Computed properties of HfTiPt9In (I4/mmm)

This crystal was modelled from Ti2Pt9In (P4/mmm) by replacing 50% of the Ti by Hf in an ordered pattern.

We optimised the atoms and lattice with plane-wave r2SCAN in VASP, keeping the symmetry. For comparison we relaxed it with the machine-learned potential PET-OMAD-S.

Computing times, on virtual CPUs of a shared Intel Xeon server
Method | k-points | One run
r2SCAN (VASP) | 5×5×5 | not given
r2SCAN (GPAW) | 5×5×5 | 98 min on 8 CPUs
OFR2 (VASP) | 5×5×5 | not given
r2SCAN+rVV10 (VASP) | 5×5×5 | not given
PET-OMAD-S | n/a | under 1 s on 1 CPU
One run is the wall time to compute the 24-atom cell from scratch, at fixed geometry with those k-points, plus any analysis of its bands, orbitals and charges, which differs between methods.

The density of states is a broadened average over interpolated bands, and can be 20% or more from the value at the Fermi level itself.

data_HfTiPt9In
_symmetry_space_group_name_H-M 'I4/mmm'
_symmetry_Int_Tables_number 139
_cell_length_a 5.633
_cell_length_b 5.633
_cell_length_c 23.89
_cell_angle_alpha 90
_cell_angle_beta 90
_cell_angle_gamma 90
loop_
_atom_site_label
_atom_site_fract_x
_atom_site_fract_y
_atom_site_fract_z
Hf1 0 0 0.1664
Ti1 0 0 0.3343
In1 0 0 0
In2 0 0 0.5
Pt1 0 0.5 0
Pt2 0.25 0.25 0.25
Pt3 0 0.5 0.1682
Pt4 0.2524 0.2524 0.0872

At 0 K, PET-OMAD-S finds no imaginary vibration at the zone centre. Its r2SCAN energy of mixing from Ti2Pt9In and Hf2Pt9In in the P4/mmm structure is +6 meV/atom.

Property | r2SCAN | PET-OMAD-S
Formation energy (eV/atom) | −0.876 | −0.810
Volume per atom (Å³) | 15.79 | 15.49
Bulk modulus (GPa) | n/a | 221
Density of states within 0.4 eV of E_F (states/eV per atom) | 0.39 | n/a

It has no band gap in r2SCAN, and the states at the Fermi level are mainly Pt d.